Relaxed structures: Cd

In pure Cd, every Cd atom was replaced by Mg, Zn or Tc. Each began in the structure of Cd, and the atoms and the lattice relaxed within its symmetry.

Cd (P63/mmc), relaxed in PBEsol (VASP):
{"group": "P6_3/mmc", "cell": {"a": 2.936, "c": 5.741}, "sites": [["Cd", "2c", "1/3", "2/3", 0.25]]}

Cd (P63/mmc), relaxed in r2SCAN (VASP):
{"group": "P6_3/mmc", "cell": {"a": 2.958, "c": 5.901}, "sites": [["Cd", "2c", "1/3", "2/3", 0.25]]}
